Crystal record: Tb2Fe17C (C2/m)

The starting structure is Materials Project mp-1217730.

VASP relaxed the atoms and the lattice in PBE, with PBE PAW potentials (C, Fe_pv, Tb_3), a 520 eV cutoff, Gaussian smearing of 0.1 eV and 4×4×4 k-points along the computed cell's own vectors. The spins are collinear and spin–orbit coupling is left out, so no moment has an orbital part. An atom's moment is the part within a sphere round it, so the atoms' moments needn't add up to the cell's. In a test, such moments on V to Ni lay typically 0.2 to 0.4 μB from measured ordered moments.

Computing times, on virtual CPUs of a shared server
Method | k-points | Work | Runs | Total CPU time
PBE (VASP) | 4×4×4 | 1 cell of 20 atoms, relaxed | 2 | 2 h
A total includes any relaxation, mostly from another method's geometry, and further runs for band edges, spin states, other properties or references, whose cells and meshes can differ.

The 4f electrons of Tb are frozen in the core, as in Tb³⁺, so no computed moment includes theirs. By Hund's rules the free ion has 9 μB, from spin and orbit together, and a crystal's field can lower that. The PBE formation energy is against the pure elements, each relaxed by the same method, and has no fitted corrections. In a test on known compounds, such values lay typically 0.05 eV per atom from measured enthalpies, and over 0.18 in one case of ten. It doesn't show whether the crystal is stable against other compounds.

The crystal is monoclinic (C2/m). Its 20-atom cell in extended XYZ format, in Å:
20
Lattice="4.7978 -4.2963 0.0035 4.7978 4.2963 0.0035 -0.9896 0 6.3288" pbc="T T T"
C 4.798 0 0.003
Fe 4.798 -1.841 0.003
Fe 2.71 3.049 4.496
Fe 5.896 3.049 1.84
Fe 5.896 -3.049 1.84
Fe 2.71 -3.049 4.496
Fe 4.798 1.841 0.003
Fe 3.144 0 0.954
Fe 5.076 -2.177 4.152
Fe 5.076 2.177 4.152
Fe 5.462 0 5.382
Fe 3.53 2.177 2.184
Fe 3.53 -2.177 2.184
Fe 8.571 0 0.624
Fe 0.035 0 5.712
Fe -0.495 0 3.164
Fe 2.399 -2.148 0.002
Fe 2.399 2.148 0.002
Tb 5.996 0 2.219
Tb 2.61 0 4.117

Spin moments in μB, without the 4f electrons of Tb, in the same order of atoms:
PBE: −0.14 1.69 2.42 2.42 2.42 2.42 1.69 1.95 2.49 2.49 1.95 2.49 2.49 2.64 2.64 2.17 2.33 2.33 −0.40 −0.40

Property | Method and value
Net spin moment of the 20-atom cell, without the 4f electrons of Tb | PBE gives 37.37 μB
Formation energy | PBE gives −0.034 eV/atom
Volume | PBE gives 13.05 Å³ per atom

In PBE the state given has antiparallel spins that don't cancel, and no gap or one of under 0.1 eV. Its spins started with sizes of 3 μB on Fe. The crystal was relaxed from a start with parallel spins. No other order was tried, so the true one is left open. The relaxation kept the symmetry of the atoms and their starting spins. Any distortions of under 0.02 Å were then averaged out.